Relaxed structures: Si2N2O

Films of Si2N2O with (010) faces were cut to different thicknesses. Each has the bulk's composition, and bare surfaces. The in-plane lattice was held at the bulk's, and all atoms relaxed.

Si2N2O (Cmc21), relaxed in LDA (VASP):
{"group": "Cmc2_1", "cell": {"a": 8.887, "b": 5.495, "c": 4.844}, "sites": [["N", "8b", 0.2187, 0.1238, 0.8841], ["O", "4a", 0, 0.2101, 0.2813], ["Si", "8b", 0.1769, 0.1508, 0.229]]}

The (010) surface of Si2N2O (Cmc21), 5.5 Å film, relaxed in LDA (VASP):
20
Lattice="8.8869 0 0 0 4.8445 0 0 0 17.1257" pbc="T T F"
O 0 1.525 6.527
N 1.926 4.299 6.468
N 6.961 4.299 6.468
Si 1.483 0.947 6.86
Si 7.404 0.947 6.86
O 4.443 3.696 7.515
Si 2.833 3.582 7.672
Si 6.054 3.582 7.672
N 2.393 1.919 7.89
N 6.494 1.919 7.89
N 2.393 4.342 9.236
N 6.494 4.342 9.236
Si 2.833 1.159 9.453
Si 6.054 1.159 9.453
O 4.443 1.274 9.611
Si 1.483 3.37 10.266
Si 7.404 3.37 10.266
O 0 3.947 10.599
N 1.926 1.877 10.658
N 6.961 1.877 10.658

The (010) surface of Si2N2O (Cmc21), 8.2 Å film, relaxed in LDA (VASP):
30
Lattice="8.8869 0 0 0 4.8445 0 0 0 19.8679" pbc="T T F"
O 0 1.531 6.497
N 1.906 4.283 6.476
N 6.981 4.283 6.476
Si 1.468 0.933 6.853
Si 7.419 0.933 6.853
O 4.443 3.648 7.422
Si 2.835 3.571 7.67
Si 6.052 3.571 7.67
N 2.38 1.905 7.889
N 6.506 1.905 7.889
N 2.512 4.304 9.243
N 6.375 4.304 9.243
Si 2.86 1.134 9.388
Si 6.027 1.134 9.388
O 4.443 1.424 9.632
O 0 3.846 10.235
Si 1.584 3.556 10.48
Si 7.303 3.556 10.48
N 1.932 1.881 10.625
N 6.955 1.881 10.625
N 2.063 4.327 11.979
N 6.824 4.327 11.979
Si 1.609 1.149 12.198
Si 7.278 1.149 12.198
O 0 1.226 12.446
Si 2.976 3.355 13.015
Si 5.911 3.355 13.015
N 2.538 1.86 13.392
N 6.349 1.86 13.392
O 4.443 3.954 13.371

The (010) surface of Si2N2O (Cmc21), 11.0 Å film, relaxed in LDA (VASP):
40
Lattice="8.8869 0 0 0 4.8445 0 0 0 22.6101" pbc="T T F"
O 0 1.526 6.483
N 1.906 4.277 6.475
N 6.981 4.277 6.475
Si 1.465 0.927 6.849
Si 7.422 0.927 6.849
O 4.443 3.631 7.406
Si 2.836 3.564 7.666
Si 6.051 3.564 7.666
N 2.371 1.9 7.889
N 6.516 1.9 7.889
N 2.525 4.296 9.242
N 6.361 4.296 9.242
Si 2.867 1.125 9.378
Si 6.02 1.125 9.378
O 4.443 1.43 9.608
O 0 3.801 10.146
Si 1.582 3.553 10.47
Si 7.304 3.553 10.47
N 1.95 1.878 10.625
N 6.937 1.878 10.625
N 1.95 4.3 11.985
N 6.937 4.3 11.985
Si 1.582 1.13 12.14
Si 7.304 1.13 12.14
O 0 1.378 12.464
O 4.443 3.852 13.003
Si 2.867 3.548 13.232
Si 6.02 3.548 13.232
N 2.525 1.874 13.369
N 6.361 1.874 13.369
N 2.371 4.323 14.721
N 6.516 4.323 14.721
Si 2.836 1.142 14.944
Si 6.051 1.142 14.944
O 4.443 1.209 15.204
Si 1.465 3.35 15.762
Si 7.422 3.35 15.762
N 1.906 1.855 16.136
N 6.981 1.855 16.136
O 0 3.948 16.127
